Crystal record: ZnPbSb2 (I-42d)

This crystal was derived from ZnSnSb2 (I-42d) by replacing Sn by Pb.

Structure relaxed by r2SCAN in a DFT program. Relaxed separately: the hybrid HSE06, PBEsol and the machine-learned potential SevenNet-l3i5.

Computing times, on virtual CPUs of a shared AMD EPYC server
Method | k-points | One run
r2SCAN | 8×8×8 | 2.6 min on 1 CPU
PBEsol | 8×8×8 | 2.3 min on 1 CPU
r2SCAN+rVV10 | 8×8×8 | 2 min on 1 CPU
HSE06 | 8×8×8 | 83 s on 16 CPUs
HISS | 8×8×8 | 1.7 min on 16 CPUs
SevenNet-l3i5 | n/a | under 1 s on 1 CPU
One run is the wall time to compute the 8-atom cell from scratch, at fixed geometry with those k-points, plus any analysis of its bands, orbitals and charges, which differs between methods.

HSE06 tends to make a metal's bands too wide and its moments too large, so a GGA is often nearer to measurement. The density of states is a broadened average over interpolated bands, and can be 20% or more from the value at the Fermi level itself.

The crystal is tetragonal (I-42d). Its primitive cell in extended XYZ format, in Å:
8
Lattice="-3.1956 3.1956 6.4609 3.1956 -3.1956 6.4609 3.1956 3.1956 -6.4609" pbc="T T T"
Zn 0 3.196 3.23
Zn 0 0 0
Pb 3.196 0 3.23
Pb 0 0 6.461
Sb 1.598 1.839 4.846
Sb 1.839 -1.598 8.076
Sb 1.598 1.357 -1.615
Sb 1.357 4.793 1.615

Formation energy (eV/atom): r2SCAN gives −0.028, HSE06 gives −0.020, PBEsol gives 0.095, SevenNet-l3i5 gives 0.008
Volume per atom (Å³): r2SCAN gives 32.99, HSE06 gives 33.09, PBEsol gives 32.37, SevenNet-l3i5 gives 34.26
Density of states within 0.4 eV of E_F (states/eV per atom): r2SCAN gives 0.14, HSE06 gives 0.07, PBEsol gives 0.20

It has no band gap in r2SCAN. It has none in HSE06 or HISS either.

At 0 K, r2SCAN finds no imaginary vibration at the zone centre, though SevenNet-l3i5 finds almost no stiffness against one strain.